Relaxed structures: Pb2SSe

In a sheet of Pb2SSe, a fraction x of the Se atoms was replaced by Te. Every composition used one cell of 16 atoms with 4 of these sites, and the atoms and the in-plane lattice relaxed.

A sheet of Pb2SSe, relaxed in r2SCAN (VASP):
16
Lattice="0 -8.7078 0 8.5942 4.3539 0 0 0 15.9576" pbc="T T F"
Pb 0 -7.888 6.545
Pb 0 -3.534 6.545
Pb 4.297 -3.534 6.545
Pb 4.297 0.82 6.545
Se 2.149 -5.638 6.614
Se 2.149 -1.284 6.614
Se 6.446 -1.284 6.614
Se 6.446 3.07 6.614
S 0 -7.783 9.218
S 0 -3.429 9.218
S 4.297 -3.429 9.218
S 4.297 0.925 9.218
Pb 2.149 -5.861 9.388
Pb 2.149 -1.507 9.388
Pb 6.446 -1.507 9.388
Pb 6.446 2.847 9.388

A sheet of Pb8S4TeSe3, relaxed in r2SCAN (VASP):
16
Lattice="0 -8.8368 0 8.6561 4.4184 0 0 0 15.8004" pbc="T T F"
Te 2.164 -5.715 6.227
Pb 8.611 -3.663 6.514
Pb 4.393 -3.499 6.495
Pb 4.373 0.755 6.514
Pb 8.591 0.92 6.495
Se 2.164 -1.288 6.584
Se 6.571 -1.289 6.594
Se 6.413 3.129 6.594
S 0.015 -7.879 9.184
Pb 2.164 -5.987 9.226
S 4.336 -3.446 9.169
S 4.313 0.958 9.184
S 8.648 0.972 9.169
Pb 2.164 -1.575 9.352
Pb 6.526 -1.575 9.359
Pb 6.458 2.843 9.359

A sheet of Pb8S4TeSe3, relaxed in PBEsol (VASP):
16
Lattice="0 -8.6068 0 8.5718 4.3034 0 0 0 15.8004" pbc="T T F"
Te 2.143 -5.606 6.163
Pb 4.338 -3.399 6.546
Se 2.143 -1.297 6.55
Se 6.516 -1.298 6.54
Pb 8.52 0.904 6.546
Se 6.342 3.005 6.54
Pb 8.524 -3.557 6.558
Pb 4.334 0.747 6.558
S 0.014 -7.725 9.229
Pb 2.143 -5.736 9.17
S 4.288 -3.425 9.22
S 4.272 0.882 9.229
S 8.57 0.878 9.22
Pb 2.143 -1.446 9.323
Pb 6.467 -1.442 9.315
Pb 6.39 2.861 9.315

A sheet of Pb4S2TeSe, relaxed in r2SCAN (VASP):
16
Lattice="0 -8.9695 0 8.7231 4.4847 0 0 0 15.8275" pbc="T T F"
Te 2.262 -5.791 6.295
Te 6.461 3.178 6.295
Pb 0.018 -8.116 6.549
Pb 4.362 -3.453 6.505
Pb 8.705 0.854 6.549
Se 2.1 -1.296 6.639
Se 6.623 -1.296 6.639
Pb 4.362 0.689 6.553
S 0.025 -7.966 9.225
S 4.362 -3.461 9.18
S 4.362 0.985 9.218
S 8.698 1.004 9.225
Pb 2.209 -6.123 9.284
Pb 6.514 2.847 9.284
Pb 2.151 -1.638 9.397
Pb 6.572 -1.638 9.397

A sheet of Pb4S2TeSe, relaxed in PBEsol (VASP):
16
Lattice="0 -8.7218 0 8.6357 4.3609 0 0 0 15.8275" pbc="T T F"
Te 2.247 -5.667 6.222
Te 6.389 3.055 6.222
Pb 0.003 -7.88 6.596
Pb 4.318 -3.352 6.562
Se 2.07 -1.297 6.605
Se 6.566 -1.297 6.605
Pb 4.318 0.677 6.597
Pb 8.632 0.842 6.596
Pb 2.192 -5.867 9.224
S 4.318 -3.438 9.234
Pb 6.443 2.855 9.224
S 0.022 -7.795 9.272
S 4.318 0.933 9.26
S 8.614 0.927 9.272
Pb 2.122 -1.526 9.371
Pb 6.514 -1.526 9.371

A sheet of Pb8S4Te3Se, relaxed in r2SCAN (VASP):
16
Lattice="0 -9.1302 0 8.7771 4.5651 0 0 0 15.8545" pbc="T T F"
Te 2.278 -5.88 6.36
Te 2.111 -1.315 6.36
Te 6.583 3.247 6.363
Pb 4.439 -3.59 6.553
Pb 8.726 -3.59 6.553
Pb 4.452 0.791 6.58
Pb 8.714 0.791 6.58
Se 6.583 -1.306 6.687
S 0.013 -8.07 9.229
S 4.376 -3.505 9.229
Pb 2.22 -6.277 9.336
Pb 2.169 -1.712 9.336
S 4.4 1.027 9.25
S 8.766 1.027 9.25
Pb 6.583 2.848 9.338
Pb 6.583 -1.7 9.44

A sheet of Pb8S4Te3Se, relaxed in PBEsol (VASP):
16
Lattice="0 -8.8767 0 8.6858 4.4384 0 0 0 15.8545" pbc="T T F"
Te 2.261 -5.749 6.31
Te 2.082 -1.31 6.31
Te 6.514 3.123 6.281
Pb 4.395 -3.485 6.606
Pb 8.633 -3.485 6.606
Pb 4.397 0.778 6.627
Pb 8.632 0.778 6.627
Se 6.514 -1.304 6.655
S 0.013 -7.902 9.28
Pb 2.201 -6.037 9.294
S 4.33 -3.464 9.28
Pb 2.142 -1.598 9.294
S 4.352 0.976 9.295
S 8.677 0.976 9.295
Pb 6.514 2.852 9.272
Pb 6.514 -1.605 9.415

A sheet of Pb2STe, relaxed in r2SCAN (VASP):
16
Lattice="0 -9.2984 0 8.8379 4.6492 0 0 0 15.8815" pbc="T T F"
Te 2.209 -5.976 6.42
Te 2.209 -1.327 6.42
Te 6.628 -1.327 6.42
Te 6.628 3.322 6.42
Pb 0 -8.389 6.593
Pb 0 -3.74 6.593
Pb 4.419 -3.74 6.593
Pb 4.419 0.909 6.593
S 0 -8.214 9.267
S 0 -3.565 9.267
S 4.419 -3.565 9.267
S 4.419 1.084 9.267
Pb 2.209 -6.433 9.385
Pb 2.209 -1.784 9.385
Pb 6.628 -1.784 9.385
Pb 6.628 2.865 9.385

A sheet of Pb2STe, relaxed in PBEsol (VASP) (doubtful: it relaxed to a cell whose proportions differ from the given one's by over 8%):
16
Lattice="0 -9.0384 0 8.7422 4.5192 0 0 0 15.8815" pbc="T T F"
Te 2.186 -5.841 6.366
Te 2.186 -1.322 6.366
Te 6.557 -1.322 6.366
Te 6.557 3.197 6.366
Pb 0 -8.15 6.644
Pb 0 -3.63 6.644
Pb 4.371 -3.63 6.644
Pb 4.371 0.889 6.644
S 0 -8.018 9.314
Pb 2.186 -6.193 9.341
S 0 -3.498 9.314
S 4.371 -3.498 9.314
Pb 2.186 -1.674 9.341
Pb 6.557 -1.674 9.341
S 4.371 1.021 9.314
Pb 6.557 2.846 9.341
